Relaxed structures from a DFT study of interstitial Cl in BaTiO3 (R3m)

They can include metastable forms and reference structures, such as a clean host or a free molecule. Learned potentials proposed many of the starting structures, and made any amorphous part.

A periodic cell (Ba26ClO78Ti26, atomic moments summing to 0.9 μB), relaxed in r2SCAN:
131
Lattice="-2.8399 11.4772 -4.6628 -8.5196 -1.6396 -9.3255 -5.6797 6.5584 9.3255" pbc="T T T"
O -9.954 9.011 -11.554
O -9.952 4.076 -11.523
Ti -11.368 9.805 -10.562
Ba -8.553 8.196 -9.309
O -8.528 3.252 -9.207
O -9.973 5.719 -9.189
O -11.357 8.143 -9.202
O -12.844 10.631 -9.24
O -9.941 10.647 -9.209
O -7.156 10.655 -9.217
O -14.186 13.085 -9.195
Ti -8.505 1.646 -8.223
Ti -11.357 6.516 -8.196
Ti -8.54 11.47 -8.243
Ba -8.536 4.89 -6.957
Ba -11.385 9.819 -6.981
Ba -5.687 9.853 -7.019
O -8.493 -0.052 -6.883
O -9.973 2.477 -6.87
O -7.105 2.453 -6.882
O -11.373 4.882 -6.876
O -12.799 7.383 -6.854
O -9.918 7.362 -6.864
O -7.122 7.361 -6.892
O -8.533 9.754 -6.895
O -12.77 12.289 -6.891
O -9.992 12.296 -6.882
O -5.729 4.871 -6.836
Ti -11.389 3.278 -5.864
Ti -5.698 3.262 -5.892
Ti -8.534 8.17 -5.882
Ti -11.41 13.087 -5.902
Ba -8.572 11.42 -4.749
Ba -8.537 1.612 -4.64
Ba -11.372 6.539 -4.633
Ba -5.685 6.497 -4.632
O -4.193 8.947 -4.592
O -7.015 8.967 -4.598
O -11.398 11.431 -4.567
O -5.627 11.371 -4.595
Ba -14.232 11.456 -4.648
O -12.855 13.95 -4.579
O -5.709 1.591 -4.546
O -9.924 4.094 -4.544
O -7.145 4.076 -4.53
O -4.252 4.086 -4.543
O -8.522 6.508 -4.546
O -12.752 9.03 -4.543
O -9.95 9.029 -4.523
O -15.617 13.937 -4.549
O -9.932 13.913 -4.502
Ti -5.546 9.733 -3.7
Ti -8.527 4.878 -3.557
Ti -11.387 9.829 -3.554
Ti -14.265 14.776 -3.569
Ti -2.865 4.881 -3.541
O -7.982 12.864 -2.747
Ba -11.635 13.101 -2.377
O -4.239 0.796 -2.253
O -2.808 3.229 -2.276
Ba -11.372 3.285 -2.314
Ba -5.702 3.258 -2.268
Ba -8.581 8.074 -2.301
Ba -14.219 8.198 -2.299
Ba -2.843 8.151 -2.285
O -4.191 10.617 -2.257
Ba -5.537 13.172 -2.309
O -8.537 3.235 -2.21
O -9.989 5.734 -2.214
O -7.095 5.716 -2.214
O -4.282 5.692 -2.214
O -12.761 5.778 -2.221
O -5.628 8.085 -2.246
O -11.35 8.194 -2.215
O -12.846 10.653 -2.215
O -9.971 10.822 -2.177
O -14.29 13.06 -2.2
O -12.797 15.6 -2.232
Cl -7.093 10.528 -2.115
O -9.332 13.582 -1.668
Ti -2.919 1.671 -1.198
Ti -5.693 6.509 -1.212
Ti -11.369 6.564 -1.216
Ti -14.261 11.439 -1.21
Ti -8.811 11.844 -1.135
O -4.192 2.477 -0.046
Ba -14.199 4.94 -0.007
Ba -8.531 4.901 0.02
Ba -2.887 4.877 0.044
Ba -11.371 9.839 0.032
O -1.366 2.466 0.103
O -5.671 4.836 0.119
O -11.401 4.891 0.1
O -12.798 7.399 0.109
O -9.942 7.36 0.101
O -7.126 7.363 0.111
O -4.236 7.367 0.136
O -12.787 12.311 0.128
O -7.173 12.397 0.09
O -11.373 14.71 0.11
O -8.569 9.77 0.192
Ba -5.612 9.757 0.165
Ba -8.481 14.931 0.195
O -10.022 12.217 0.266
Ti -8.543 8.198 1.098
Ti -5.725 13.1 1.087
Ti -11.452 13.158 1.141
Ti -5.784 3.207 1.234
O -7.181 4.296 2.345
Ba -11.38 6.558 2.348
Ba -5.69 6.542 2.365
O -5.702 11.437 2.426
Ba -8.538 11.455 2.376
O -7.101 13.928 2.443
O -4.256 4.077 2.486
O -8.591 6.571 2.475
O -9.997 9.02 2.461
O -7.072 9.011 2.465
O -9.918 13.948 2.461
O -8.512 16.367 2.487
Ti -8.55 4.947 3.405
Ti -8.51 14.725 3.445
Ti -5.709 9.822 3.466
Ba -8.544 8.194 4.695
O -7.088 5.781 4.775
O -4.273 5.781 4.786
O -5.681 8.203 4.777
O -7.115 10.661 4.767
O -8.517 13.062 4.782
Ti -5.731 6.63 5.809
O -7.077 7.37 7.066

A periodic cell (Ba26ClO78Ti26, charge +2, atomic moments summing to 0.9 μB), relaxed in r2SCAN:
131
Lattice="-2.8399 11.4772 -4.6628 -8.5196 -1.6396 -9.3255 -5.6797 6.5584 9.3255" pbc="T T T"
O -9.913 4.13 -11.556
O -9.956 9.044 -11.561
Ti -11.379 9.859 -10.578
Ba -8.517 -1.602 -9.293
Ba -8.558 8.241 -9.314
O -8.523 3.249 -9.223
O -9.966 5.769 -9.213
O -11.348 8.185 -9.207
O -12.763 10.68 -9.224
O -9.933 10.713 -9.224
O -14.177 13.097 -9.228
Ti -8.595 11.554 -8.255
Ti -8.529 1.652 -8.236
Ti -11.358 6.585 -8.218
Ba -5.869 10.122 -7.13
Ba -8.55 4.918 -6.975
Ba -11.342 9.851 -6.979
O -8.52 -0.006 -6.904
O -9.965 2.486 -6.899
O -7.078 2.472 -6.91
O -11.357 4.901 -6.881
O -5.717 4.881 -6.89
O -12.78 7.399 -6.877
O -9.886 7.406 -6.877
O -7.086 7.382 -6.908
O -8.527 9.816 -6.882
O -12.695 12.329 -6.886
O -9.931 12.334 -6.9
Ti -11.368 3.289 -5.912
Ti -5.7 3.268 -5.919
Ti -8.519 8.228 -5.881
Ti -11.349 13.14 -5.895
Cl -4.489 8.224 -5.729
Ba -8.529 1.66 -4.665
Ba -11.353 6.582 -4.654
O -4.336 -0.75 -4.602
O -5.701 1.661 -4.576
O -9.941 4.118 -4.554
O -9.927 9.027 -4.56
Ba -14.06 11.432 -4.595
O -11.318 11.452 -4.552
Ba -8.546 11.526 -4.648
O -7.173 4.07 -4.542
O -4.207 4.152 -4.549
O -8.534 6.517 -4.537
O -12.72 9.03 -4.547
O -7.075 9.036 -4.544
O -5.73 11.479 -4.534
O -15.471 13.947 -4.532
O -12.747 13.978 -4.542
Ba -5.872 6.298 -4.433
O -4.281 9.2 -4.294
Ti -2.8 4.951 -3.559
Ti -11.319 9.84 -3.556
Ti -8.589 4.906 -3.538
Ti -14.047 14.849 -3.472
Ti -5.893 9.957 -3.428
Ba -11.259 3.34 -2.338
Ba -5.674 3.297 -2.298
Ba -14.182 8.212 -2.312
Ba -8.54 8.196 -2.288
Ba -2.817 8.219 -2.262
Ba -11.341 13.135 -2.318
Ba -5.69 13.155 -2.311
O -4.254 0.925 -2.224
O -8.512 3.276 -2.218
O -2.816 3.294 -2.225
O -12.755 5.753 -2.225
O -9.96 5.75 -2.223
O -7.083 5.758 -2.166
O -4.278 5.796 -2.222
O -11.342 8.17 -2.223
O -5.71 8.193 -2.188
O -12.788 10.677 -2.226
O -9.906 10.664 -2.236
O -7.128 10.677 -2.212
O -4.26 10.721 -2.184
O -14.174 13.106 -2.215
O -8.518 13.1 -2.216
O -12.766 15.6 -2.241
Ti -2.835 1.708 -1.222
Ti -11.371 6.582 -1.218
Ti -5.67 6.597 -1.189
Ti -14.19 11.499 -1.239
Ti -8.629 11.554 -1.157
Ba -8.481 4.951 0.018
Ba -2.832 4.952 0.01
Ba -11.374 9.839 0.01
Ba -5.68 9.86 0.039
O -9.972 12.275 0.037
Ba -8.512 14.781 0.027
O -7.048 2.497 0.112
O -4.263 2.506 0.112
O -1.401 2.479 0.099
O -11.336 4.9 0.116
O -5.663 4.916 0.129
O -12.797 7.386 0.089
O -9.91 7.4 0.109
O -7.111 7.41 0.124
O -4.234 7.413 0.113
O -8.517 9.818 0.117
O -12.808 12.285 0.081
O -7.063 12.324 0.109
O -11.415 14.727 0.088
Ti -5.662 3.309 1.096
Ti -8.523 8.224 1.097
Ti -11.511 13.148 1.092
Ti -5.64 13.116 1.054
O -9.953 13.768 2.18
Ba -11.363 6.581 2.343
O -8.511 6.541 2.441
Ba -5.661 6.59 2.355
O -9.961 9.035 2.435
O -5.641 11.446 2.439
Ba -8.513 11.466 2.355
O -6.921 13.9 2.411
O -7.129 4.133 2.452
O -4.248 4.124 2.45
O -7.065 9.047 2.452
O -8.348 16.323 2.472
Ti -8.461 4.984 3.445
Ti -5.664 9.865 3.422
Ti -7.97 14.8 3.539
Ba -8.517 8.254 4.673
O -8.382 13.14 4.741
O -7.094 5.743 4.772
O -4.284 5.766 4.774
O -5.672 8.16 4.788
O -7.092 10.685 4.78
Ti -5.638 6.592 5.773
O -7.126 7.397 7.122

A periodic cell (Ba26ClO78Ti26, charge +4, atomic moments summing to 0.9 μB), relaxed in r2SCAN:
131
Lattice="-2.8399 11.4772 -4.6628 -8.5196 -1.6396 -9.3255 -5.6797 6.5584 9.3255" pbc="T T T"
O -9.948 4.084 -11.544
O -9.997 9.047 -11.533
Ti -11.375 9.804 -10.542
Ba -8.514 8.176 -9.277
O -14.177 13.124 -9.265
O -11.353 8.171 -9.241
O -7.134 10.641 -9.223
O -12.807 10.678 -9.213
O -9.93 10.671 -9.226
O -8.617 3.34 -9.127
O -9.958 5.618 -9.115
Ti -8.518 1.485 -8.166
Ti -11.527 6.682 -8.153
Ti -8.53 11.437 -8.237
Cl -9.988 4.128 -8.045
O -11.242 4.876 -6.979
Ba -5.677 9.809 -6.98
Ba -11.372 9.863 -6.958
O -8.549 0.039 -6.898
O -7.04 2.492 -6.862
O -9.936 2.598 -6.949
O -5.562 4.879 -6.857
O -12.76 7.34 -6.905
O -9.895 7.406 -6.878
O -7.09 7.486 -6.851
O -8.549 9.843 -6.892
O -12.782 12.311 -6.892
O -9.991 12.317 -6.889
Ba -8.071 5.154 -6.603
Ti -5.601 3.207 -5.872
Ti -8.536 8.271 -5.871
Ti -11.385 13.1 -5.893
Ti -11.503 3.177 -5.666
Ba -14.21 11.481 -4.653
O -5.665 1.606 -4.564
Ba -8.506 1.658 -4.621
O -4.209 4.077 -4.57
Ba -11.338 6.562 -4.625
Ba -5.64 6.594 -4.608
O -12.765 9.015 -4.561
O -9.973 9.037 -4.559
Ba -2.851 11.435 -4.648
Ba -8.554 11.476 -4.642
O -5.673 11.461 -4.575
O -9.904 4.127 -4.538
O -7.099 4.121 -4.456
O -8.514 6.559 -4.474
O -4.3 9.029 -4.542
O -7.098 9.066 -4.546
O -11.398 11.435 -4.547
O -15.625 13.935 -4.54
O -12.847 13.936 -4.531
O -9.983 13.914 -4.54
Ti -2.863 4.921 -3.606
Ti -11.379 9.819 -3.573
Ti -5.705 9.841 -3.571
Ti -14.222 14.759 -3.569
Ti -8.539 4.921 -3.473
Ba -5.736 3.233 -2.338
O -2.848 3.152 -2.297
Ba -11.365 3.275 -2.27
O -4.356 5.759 -2.311
Ba -14.231 8.178 -2.301
Ba -8.551 8.216 -2.311
Ba -2.879 8.179 -2.318
Ba -11.398 13.094 -2.31
Ba -5.729 13.102 -2.322
O -4.241 0.778 -2.238
O -8.547 3.257 -2.191
O -12.766 5.747 -2.222
O -9.982 5.745 -2.2
O -7.127 5.767 -2.186
O -11.378 8.167 -2.224
O -5.712 8.187 -2.223
O -12.835 10.638 -2.195
O -9.94 10.671 -2.219
O -7.138 10.688 -2.225
O -4.244 10.692 -2.21
O -14.259 13.078 -2.172
O -8.552 13.095 -2.22
O -12.776 15.567 -2.212
Ti -2.885 1.546 -1.251
Ti -14.204 11.461 -1.277
Ti -11.377 6.559 -1.246
Ti -5.776 6.592 -1.236
Ti -8.554 11.463 -1.247
Ba -3.251 4.665 -0.301
Ba -8.56 4.908 0.037
Ba -11.366 9.843 0.043
Ba -5.739 9.848 0.005
Ba -8.553 14.73 0.029
O -4.36 2.396 0.095
O -1.399 2.481 0.115
O -11.397 4.889 0.127
O -5.773 4.851 0.114
O -12.823 7.43 0.103
O -9.926 7.391 0.115
O -7.117 7.39 0.101
O -4.233 7.395 0.111
O -8.532 9.807 0.113
O -12.739 12.316 0.149
O -9.951 12.31 0.095
O -7.064 12.328 0.114
O -11.35 14.729 0.099
Ti -5.796 3.217 1.122
Ti -8.549 8.184 1.088
Ti -5.677 13.027 1.146
Ti -11.305 13.132 1.084
Ba -5.724 6.523 2.341
Ba -8.518 11.476 2.333
O -7.137 4.075 2.443
Ba -11.354 6.528 2.354
O -8.519 6.503 2.436
O -9.924 8.988 2.437
O -7.043 9.029 2.445
O -5.664 11.447 2.418
O -7.113 13.95 2.429
O -9.901 13.953 2.43
O -8.499 16.364 2.422
O -4.218 4.124 2.456
Ti -8.551 4.89 3.424
Ti -8.5 14.761 3.412
Ti -5.76 9.848 3.501
O -4.234 5.757 4.719
Ba -8.526 8.159 4.676
O -7.087 10.648 4.731
O -7.047 5.745 4.772
O -5.671 8.166 4.767
O -8.512 13.062 4.752
Ti -5.746 6.584 5.803
O -7.101 7.345 7.078

A periodic cell (Ba12ClO36Ti12, charge +5), relaxed in HSE06:
61
Lattice="-5.6797 6.5584 -4.6628 2.8399 8.198 4.6628 5.6797 6.5584 -4.6628" pbc="T T T"
O -1.408 12.216 -6.964
O -2.843 9.752 -6.856
O 2.85 9.873 -6.909
O 1.424 12.276 -6.931
O -0.014 14.62 -6.846
Ti 0.081 13.09 -5.921
O -1.378 9 -4.577
O 1.413 9.039 -4.595
O -0.006 11.409 -4.586
Ba 2.848 11.52 -4.643
O 1.455 13.86 -4.568
O 2.804 16.311 -4.568
O 2.848 6.39 -4.543
O -2.839 6.48 -4.528
O -4.272 9.05 -4.502
O 4.254 9.078 -4.517
O -1.483 13.869 -4.53
Ba -0.024 15.954 -4.361
Ti 0.005 9.824 -3.684
Ti 5.677 9.836 -3.684
Ti 2.812 14.806 -3.614
Ti -2.822 5.049 -3.48
Ti 2.837 5.1 -3.316
Ba 5.682 13.711 -2.74
O -1.404 5.746 -2.299
O 1.4 5.682 -2.323
O 0.015 8.134 -2.284
Ba -2.843 8.222 -2.333
Ba 2.842 8.226 -2.32
O -1.51 10.658 -2.252
O 1.517 10.66 -2.251
Ba -0.001 13.108 -2.318
O 4.273 15.711 -2.273
Ba 2.829 18.005 -2.326
O -2.933 13.032 -2.194
O 2.931 13.029 -2.211
O 1.409 15.531 -2.227
O -1.382 15.556 -2.168
O 4.548 10.717 -1.942
O 6.821 10.701 -1.936
Ti -0.072 6.644 -1.311
Ti 5.662 16.558 -1.29
Ti -2.633 11.566 -1.177
Ti 2.639 11.562 -1.179
Cl 5.691 11.644 -1.186
Ti 0.017 16.417 -1.232
O -1.47 7.42 -0.064
O 4.549 11.995 -0.057
Ba 2.87 14.803 -0.061
Ba 2.839 4.944 0.037
O 1.488 7.43 -0.041
Ba 0.009 9.907 -0.049
O 6.824 11.978 -0.048
O 0.005 4.876 0.137
O 2.875 9.774 0.102
O -1.472 12.288 0.065
O 1.473 12.293 0.063
Ti 2.844 8.214 1.021
Ba 2.852 11.448 2.337
O 1.395 9.164 2.439
Ba 2.819 8.246 4.625

A periodic cell (Ba12ClO36Ti12, charge +4, net moment 1 μB), relaxed in HSE06:
61
Lattice="-5.6797 6.5584 -4.6628 2.8399 8.198 4.6628 5.6797 6.5584 -4.6628" pbc="T T T"
Ba 0.017 13.099 -9.309
O 1.301 12.365 -7.002
O -2.816 9.79 -6.845
O 1.547 17.262 -6.845
Ti -0.133 13.109 -5.907
Ba 2.374 11.242 -5.021
O -2.839 6.503 -4.584
O -0.121 11.445 -4.593
O -1.381 14.004 -4.593
O 1.497 13.976 -4.553
O 2.917 16.336 -4.58
O 2.848 6.545 -4.504
O -1.45 8.995 -4.535
O 1.286 9 -4.545
O 4.291 9.094 -4.523
O 1.404 18.9 -4.463
O 4.305 13.751 -4.383
Ti -0.131 9.774 -3.602
Ti 5.666 9.655 -3.525
Ti 2.68 14.874 -3.52
Cl 4.176 12.271 -3.438
Ba 2.758 8.205 -2.354
Ba 0.007 13.093 -2.361
Ba 2.789 18.035 -2.372
Ba -0.044 3.268 -2.293
Ba -2.886 8.151 -2.311
O 4.34 10.914 -2.317
O 3.087 13.047 -2.343
O -2.697 13.112 -2.254
O 1.458 15.552 -2.271
O 5.672 17.943 -2.305
O -1.412 5.737 -2.227
O 1.355 5.732 -2.161
O 4.238 5.825 -2.183
O -0.069 8.158 -2.185
O 5.623 8.274 -2.25
O -1.394 10.64 -2.221
O 1.514 10.704 -2.193
O -1.344 15.625 -2.237
O 4.334 15.568 -2.221
Ba 6.121 13.294 -2.002
Ti -0.043 6.535 -1.332
Ti -2.736 11.409 -1.27
Ti -0.064 16.428 -1.251
Ti 5.665 16.366 -1.296
Ti 2.678 11.374 -1.013
Ba 2.795 4.922 0.032
O 2.912 9.877 0.045
Ba 5.683 9.913 -0.007
O 1.452 12.321 0.023
Ba 2.864 14.756 -0.013
O 1.371 2.499 0.087
Ba 0.003 9.775 0.06
O -1.349 12.296 0.078
O 1.55 7.451 0.151
O 4.31 12.342 0.163
O -0.109 5.048 0.277
Ti -0.063 13.156 1.018
Ti 2.91 8.132 1.086
Ti 5.646 13.119 1.119
O 1.454 9.085 2.462

A periodic cell (Ba12ClO36Ti12, charge +3), relaxed in HSE06:
61
Lattice="-5.6797 6.5584 -4.6628 2.8399 8.198 4.6628 5.6797 6.5584 -4.6628" pbc="T T T"
Ba 0.035 13.134 -9.283
Ba -0.053 9.899 -6.994
O 1.308 12.371 -6.943
O -2.839 9.816 -6.838
O -1.432 12.381 -6.838
Ti -0.079 13.208 -5.962
Ti -2.968 8.286 -5.853
Ba 2.451 11.198 -4.997
O -2.826 6.492 -4.584
Ba -2.854 11.465 -4.634
O -1.395 14 -4.569
O 1.445 14.037 -4.561
O 2.894 16.415 -4.575
O 2.857 6.543 -4.53
O -1.439 8.981 -4.525
O 1.316 8.96 -4.547
O 4.288 9.085 -4.545
O -0.073 11.378 -4.527
O 4.183 13.842 -4.436
O 1.422 18.897 -4.434
Ti -0.095 9.772 -3.594
Ti 5.58 9.841 -3.578
Ti 2.593 14.991 -3.508
Cl 4.068 12.579 -3.412
Ba 2.79 8.181 -2.356
Ba 0.022 13.088 -2.37
O 2.941 13.138 -2.379
Ba -2.886 8.153 -2.336
O -2.66 13.12 -2.25
O 4.294 15.546 -2.252
O 1.433 15.607 -2.262
O 5.672 17.914 -2.312
O -1.395 5.702 -2.245
O 1.393 5.735 -2.223
O -0.054 8.107 -2.15
O 5.637 8.246 -2.247
O -1.378 10.617 -2.197
O -4.109 10.72 -2.166
O 1.498 10.66 -2.192
O 4.263 10.755 -2.242
O -1.362 15.633 -2.224
Ba 6.175 13.204 -1.972
Ti 0.009 6.455 -1.329
Ti 5.637 16.318 -1.307
Ti -2.697 11.39 -1.242
Ti 2.757 11.268 -1.07
Ba 0.028 9.757 0.049
Ba 5.648 9.922 -0.014
O 1.453 12.32 0.011
Ba 2.86 14.753 -0.004
O 1.383 2.476 0.092
O -0.013 4.946 0.131
O 2.873 9.855 0.07
O -1.34 12.295 0.081
O 4.318 12.341 0.137
O 1.538 7.409 0.165
Ti 0.02 13.114 0.984
Ti 2.92 8.085 1.116
Ti 5.656 13.121 1.117
Ba 2.798 11.452 2.348
O 1.427 9.054 2.465

A periodic cell (Ba12ClO36Ti12, charge +2, net moment 1 μB), relaxed in HSE06:
61
Lattice="-5.6797 6.5584 -4.6628 2.8399 8.198 4.6628 5.6797 6.5584 -4.6628" pbc="T T T"
Ba -0.03 9.856 -6.979
O -2.888 9.772 -6.873
O 2.852 9.795 -6.897
O -1.442 12.315 -6.862
O 1.365 12.309 -6.947
O -0.063 14.695 -6.896
Ti -0.051 13.092 -5.984
Ti -3.013 8.295 -5.809
Ba 5.63 6.583 -4.651
Ba 2.772 11.533 -4.692
O -2.795 6.514 -4.561
O -4.285 8.957 -4.626
O -1.382 9.042 -4.575
O 1.4 9.038 -4.598
O 4.211 8.98 -4.588
O 0.026 11.44 -4.587
O 1.47 14.012 -4.606
O 2.987 16.417 -4.647
O 2.73 6.519 -4.529
Ti 0.009 9.85 -3.664
Ti 5.449 9.883 -3.578
Ti 2.722 14.923 -3.594
Ti -2.704 5.017 -3.538
Ti 2.565 5.036 -3.474
Ba 5.442 13.344 -2.473
Ba 0.115 13.193 -2.385
O 1.479 15.587 -2.371
Ba -0.059 3.257 -2.316
O -1.443 5.742 -2.277
Ba -2.892 8.205 -2.328
Ba 2.79 8.2 -2.314
O -1.243 10.625 -2.285
O 4.26 10.641 -2.256
O 4.26 15.635 -2.266
O 1.351 5.71 -2.219
O 0.017 8.123 -2.247
O 1.507 10.678 -2.215
O -2.704 13.017 -2.199
O 2.84 13.063 -2.245
O -1.4 15.544 -2.171
Ti 2.806 11.529 -1.266
Ti 5.639 16.447 -1.263
Ti -0.114 6.652 -1.212
Ti -2.277 11.532 -1.179
Cl 6.869 11.444 -1.062
Ba 2.8 14.825 -0.054
Ba 2.798 4.916 -0.007
O -1.421 7.372 -0.02
Ba 0.117 9.809 0.04
O -0.1 4.825 0.071
O 1.393 7.315 0.122
O 4.16 7.318 0.136
O -1.283 12.292 0.085
O 1.436 12.324 0.089
O 4.26 12.288 0.11
Ba 5.381 9.573 0.204
O 2.794 9.696 0.175
O 7.029 12.466 0.292
Ti 2.755 8.099 1.121
O 1.369 3.968 2.163
O 1.352 8.967 2.459

A periodic cell (Ba12ClO36Ti12, charge +1), relaxed in HSE06:
61
Lattice="-5.6797 6.5584 -4.6628 2.8399 8.198 4.6628 5.6797 6.5584 -4.6628" pbc="T T T"
O -1.315 12.222 -6.968
O 1.472 12.199 -6.977
O 0.054 14.663 -6.956
Ti -0.122 13.066 -5.873
O 1.534 9.002 -4.771
O -4.181 8.954 -4.661
O 0.05 11.428 -4.65
O -1.364 13.813 -4.688
Ba -0.038 16.291 -4.664
O -1.375 9.049 -4.619
O 4.363 8.958 -4.576
Ba -2.837 11.41 -4.579
Ba 2.718 11.378 -4.601
O 1.469 13.904 -4.577
O 2.913 16.266 -4.601
O 1.549 18.737 -4.648
O -2.76 6.437 -4.547
O 4.188 13.764 -4.428
Ti -0.128 9.904 -3.591
Ti -2.936 4.922 -3.494
Ti 5.576 9.749 -3.477
Ti 2.696 14.775 -3.527
O 0.463 8.219 -2.881
Cl 1.42 5.724 -2.279
Ba -2.93 8.118 -2.346
Ba 2.933 8.25 -2.304
O 4.359 10.542 -2.315
O -1.352 10.623 -2.331
Ba -0.012 13.118 -2.306
Ba 5.667 13.06 -2.29
O -1.31 15.53 -2.251
O 1.48 15.516 -2.297
O 4.347 15.513 -2.257
O 0.079 17.933 -2.305
Ba 2.869 17.971 -2.336
O -4.133 10.599 -2.243
O 1.482 10.658 -2.237
O -2.759 12.982 -2.244
O 2.866 13.002 -2.212
O -1.449 5.631 -2.107
O -0.347 8.094 -1.751
Ti -2.819 11.415 -1.277
Ti 2.727 11.496 -1.177
Ti -0.088 16.449 -1.234
Ti 5.577 16.386 -1.206
Ti -0.366 6.37 -0.846
Ba 2.777 14.712 -0.104
O 4.436 12.203 0.033
O 5.807 14.596 0.029
Ba -2.786 14.726 -0.025
O 0.031 4.814 0.136
O 2.885 9.695 0.071
Ba 0.009 9.851 0.093
O -1.312 12.236 0.081
O 1.545 12.221 0.067
O 1.452 7.288 0.167
Ti 5.857 12.969 0.901
Ti 2.707 8.164 1.128
Ba 2.779 11.325 2.331
O 1.531 8.91 2.359
O 0.084 11.344 2.381

A periodic cell (Ba12ClO36Ti12, net moment 1 μB), relaxed in HSE06:
61
Lattice="-5.6797 6.5584 -4.6628 2.8399 8.198 4.6628 5.6797 6.5584 -4.6628" pbc="T T T"
O -1.32 12.164 -6.951
Ba 0.046 9.768 -6.944
O 2.923 9.752 -6.882
O 1.458 12.211 -6.938
O 0.007 14.587 -6.881
Ti -0.07 12.948 -5.868
Ti 2.759 8.2 -5.827
O -4.236 8.971 -4.653
O 1.532 9.001 -4.698
Ba 2.808 11.426 -4.666
Ba -0.019 16.26 -4.71
O -2.807 6.46 -4.59
O 4.34 8.934 -4.591
Ba -2.708 11.337 -4.551
O 0.063 11.396 -4.614
O -1.438 13.808 -4.62
O 2.89 16.293 -4.586
O 1.535 18.746 -4.636
O -1.301 8.968 -4.499
O 1.489 13.911 -4.549
O 4.231 13.814 -4.436
Ti 5.654 9.825 -3.627
Ti 2.763 14.777 -3.58
Ti -0.028 9.635 -3.408
O 0.585 7.86 -2.782
Ba -3.089 8.1 -2.412
Ba 0.024 13.054 -2.367
Ba 5.681 13.059 -2.369
Ba 3.029 8.164 -2.313
O -4.178 10.609 -2.26
O 4.263 10.564 -2.259
O -1.404 10.807 -2.322
O -2.857 13.044 -2.269
O -1.312 15.513 -2.263
O 1.477 15.495 -2.254
O 0.129 17.86 -2.291
O -1.399 5.877 -2.184
O 1.471 10.553 -2.202
O 2.851 12.944 -2.221
O 4.347 15.54 -2.225
Cl 1.456 5.518 -2.146
O -0.758 8.612 -1.726
Ti -2.811 11.425 -1.313
Ti 2.84 11.391 -1.27
Ti -0.036 16.346 -1.295
Ti -0.285 6.869 -1.165
Ba 2.813 14.61 -0.107
O 1.382 7.405 0.039
O 4.42 12.181 0.033
Ba -2.809 14.716 -0.035
O 2.897 9.715 0.1
O -1.34 12.282 0.095
O 1.461 12.266 0.128
O 5.78 14.592 0.054
O -0.03 4.792 0.152
Ba 0.058 9.947 0.188
Ti 5.851 12.953 0.897
Ti 2.729 8.127 1.074
Ti -0.045 13.115 1.084
Ba 2.773 11.288 2.313
O 1.499 8.922 2.356

A periodic cell (Ba12ClO36Ti12, charge -1), relaxed in HSE06:
61
Lattice="-5.6797 6.5584 -4.6628 2.8399 8.198 4.6628 5.6797 6.5584 -4.6628" pbc="T T T"
O -1.325 12.18 -6.981
O 1.461 12.227 -6.958
Ba 0.042 9.77 -6.908
O 2.931 9.776 -6.883
O 0.005 14.646 -6.912
Ti -0.062 12.938 -5.86
Ti 2.755 8.213 -5.803
O -4.236 8.962 -4.658
O 1.564 9.017 -4.713
Ba 2.831 11.446 -4.677
O 0.067 11.512 -4.685
Ba -0.013 16.266 -4.709
O 4.335 8.908 -4.608
O -1.459 13.833 -4.629
O 1.48 13.938 -4.561
O 2.869 16.33 -4.561
O 1.529 18.76 -4.635
O -1.285 8.948 -4.463
Ba -2.667 11.302 -4.531
O 4.214 13.831 -4.425
Ti 5.669 9.775 -3.621
Ti 2.803 14.777 -3.608
Ti -0.033 9.457 -3.229
O 0.674 7.764 -2.84
Ba -3.11 8.095 -2.422
Ba 0.031 13.049 -2.385
Ba 5.678 13.047 -2.4
Ba 3.042 8.131 -2.315
O -1.399 10.845 -2.303
O -2.869 13.055 -2.281
O -1.307 15.51 -2.271
O 0.149 17.854 -2.285
O -1.398 5.916 -2.215
O 1.443 10.507 -2.197
O -4.172 10.613 -2.248
O 4.234 10.554 -2.249
O 2.829 12.913 -2.228
O 1.469 15.491 -2.233
O 4.341 15.545 -2.227
Cl 1.458 5.466 -2.096
O -0.875 8.685 -1.653
Ti -0.254 6.991 -1.28
Ti -2.806 11.426 -1.303
Ti 2.837 11.361 -1.271
Ti -0.008 16.321 -1.304
Ba 2.826 14.586 -0.118
O 1.362 7.439 0.011
O 4.413 12.179 0.035
O 5.766 14.59 0.044
Ba -2.805 14.706 -0.046
O 2.893 9.733 0.106
O -1.349 12.291 0.102
O 1.45 12.262 0.126
O 0.027 14.654 0.055
O -0.037 4.749 0.192
Ba 0.044 9.955 0.22
Ti 5.848 12.962 0.901
Ti 2.723 8.123 1.064
Ti -0.037 13.121 1.085
O 1.508 8.916 2.346
Ba 2.777 11.281 2.319
